AuZnGa2 (Cmcm)

AuZnGa2 was derived from CuZnGa2 (P21/m) by replacing Cu by Au.

How was it computed?
We optimised the atoms and lattice with plane-wave r2SCAN in our DFT code, keeping the symmetry. For comparison we relaxed it with the hybrid HSE06 (our DFT code), PBEsol (our DFT code) and the machine-learned potential PET-MAD-S 1.6.

Computing times, on virtual CPUs of a shared Intel Xeon server
Method | k-points | One run
r2SCAN (our DFT code) | 11×5×11 | 3.2 min on 1 CPU
r2SCAN (VASP) | 11×5×11 | not given
PBEsol (our DFT code) | 11×5×11 | 2.1 min on 1 CPU
r2SCAN+SOC (our DFT code) | 11×5×11 | 3.7 min on 2 CPUs
HISS (our DFT code) | 9×4×9 | 1.7 min on 8 CPUs
HSE06 (our DFT code) | 9×4×9 | 94 s on 8 CPUs
PET-MAD-S 1.6 | n/a | under 1 s on 1 CPU
One run is the wall time to compute the 8-atom cell from scratch, at fixed geometry with those k-points, plus any analysis of its bands, orbitals and charges, which differs between methods.

HSE06 tends to make a metal's bands too wide and its moments too large, so a GGA is often nearer to measurement. The density of states is a broadened average over interpolated bands, and can be 20% or more from the value at the Fermi level itself.

Where are the atoms?
The crystal is orthorhombic (Cmcm). Its primitive cell in extended XYZ format, in Å:
8
Lattice="0 3.925 0 7.9362 0 0 0 -1.9625 -4.464" pbc="T T T"
Au 5.952 0 -1.809
Au 1.984 1.962 -2.655
Zn 5.952 1.962 -3.704
Zn 1.984 0 -0.76
Ga 0.292 0 -3.246
Ga 7.644 1.962 -1.218
Ga 4.26 1.962 -1.218
Ga 3.676 0 -3.246

What does the calculation predict?
Formation energy (eV/atom): r2SCAN gives −0.101, HSE06 gives −0.138, PBEsol gives −0.130, PET-MAD-S 1.6 gives −0.102
Volume per atom (Å³): r2SCAN gives 17.38, HSE06 gives 17.67, PBEsol gives 17.15, PET-MAD-S 1.6 gives 17.49
Bulk modulus (GPa): HSE06 gives 84, PBEsol gives 90
Density of states at E_F (states/eV per atom): r2SCAN gives 0.25, HSE06 gives 0.24, PBEsol gives 0.26
Highest phonon at Γ (cm⁻¹): HSE06 gives 215, PBEsol gives 224, PET-MAD-S 1.6 gives 222

It has no band gap in r2SCAN. It has none in HISS or HSE06 either. N12 in the program VASP has no result, as it relaxes the parent to another structure.

What is known of its stability?
At 0 K, PBEsol finds no imaginary vibration at the zone centre, though PET-MAD-S 1.6 finds almost no stiffness against one strain.